Relaxed structures: InGa2SbAs2

Films of InGa2SbAs2 with (11-20) faces were cut to different thicknesses. Each has the bulk's composition, and bare surfaces. Indices refer to the conventional cell of the ordered crystal (P3m1). The in-plane lattice was held at the bulk's, and all atoms relaxed.

The (11-20) surface of InGa2SbAs2 (P3m1), 4.3 Å film, relaxed in PBE (GPAW):
12
Lattice="10.4951 0 0 0 7.4207 0 0 0 15.1435" pbc="T T F"
Sb 6.024 6.333 6.129
As 9.391 1.428 6.174
As 2.557 3.923 6.398
Ga 7.17 1.075 7.214
In 0.096 3.502 7.312
Ga 3.624 6.001 7.271
In 0.096 7.212 7.832
Ga 3.624 2.291 7.873
Ga 7.17 4.785 7.93
As 2.557 0.213 8.745
Sb 6.024 2.623 9.015
As 9.391 5.138 8.969

The (11-20) surface of InGa2SbAs2 (P3m1), 6.4 Å film, relaxed in PBE (GPAW):
18
Lattice="10.4951 0 0 0 7.4207 0 0 0 17.287" pbc="T T F"
As 9.584 1.168 6.202
Sb 6.125 6.135 6.173
As 2.708 3.749 6.395
Ga 7.207 1.051 6.854
In 0.103 3.519 6.865
Ga 3.583 6.006 7
As 2.555 0.207 8.644
In 10.327 0.211 8.644
Sb 6.026 2.65 8.644
Ga 3.303 2.706 8.644
As 9.391 5.113 8.644
Ga 6.856 5.222 8.644
Ga 3.583 6.006 10.287
Ga 7.207 1.051 10.433
In 0.103 3.519 10.422
As 2.708 3.749 10.892
As 9.584 1.168 11.085
Sb 6.125 6.135 11.114

The (11-20) surface of InGa2SbAs2 (P3m1), 8.6 Å film, relaxed in PBE (GPAW):
24
Lattice="10.4951 0 0 0 7.4207 0 0 0 19.4305" pbc="T T F"
As 9.56 1.194 6.139
Sb 6.112 6.143 6.112
As 2.731 3.737 6.448
Ga 7.22 1.002 6.923
In 0.15 3.456 6.994
Ga 3.636 5.965 7.132
In 10.379 0.12 8.461
Ga 6.96 5.102 8.457
Ga 3.368 2.6 8.597
As 2.578 0.145 8.723
Sb 6.067 2.586 8.715
As 9.456 5.053 8.712
As 9.456 1.343 10.719
As 2.578 3.856 10.707
Sb 6.067 6.296 10.715
Ga 3.368 6.311 10.833
Ga 6.96 1.391 10.974
In 10.379 3.83 10.969
Ga 3.636 2.255 12.299
In 0.15 7.166 12.437
Ga 7.22 4.713 12.508
As 2.731 0.027 12.983
Sb 6.112 2.432 13.319
As 9.56 4.905 13.292
